Relaxed structures: YNbO4

Hydrostatic pressure was applied to YNbO4. The atoms and the lattice relaxed at each pressure.

YNbO4 (I-4m2), at 4 GPa, relaxed in PBEsol (VASP):
{"group": "I-4m2", "cell": {"a": 3.971, "c": 10.798}, "sites": [["Nb", "2c", 0, 0.5, 0.25], ["O", "4e", 0, 0, 0.225], ["O", "4f", 0, 0.5, 0.0697], ["Y", "2a", 0, 0, 0]]}

YNbO4 (I-4m2), at 8 GPa, relaxed in PBEsol (VASP):
{"group": "I-4m2", "cell": {"a": 3.953, "c": 10.66}, "sites": [["Nb", "2c", 0, 0.5, 0.25], ["O", "4e", 0, 0, 0.2256], ["O", "4f", 0, 0.5, 0.0683], ["Y", "2a", 0, 0, 0]]}

YNbO4 (I-4m2), at 12 GPa, relaxed in PBEsol (VASP):
{"group": "I-4m2", "cell": {"a": 3.938, "c": 10.525}, "sites": [["Nb", "2c", 0, 0.5, 0.25], ["O", "4e", 0, 0, 0.2264], ["O", "4f", 0, 0.5, 0.0668], ["Y", "2a", 0, 0, 0]]}
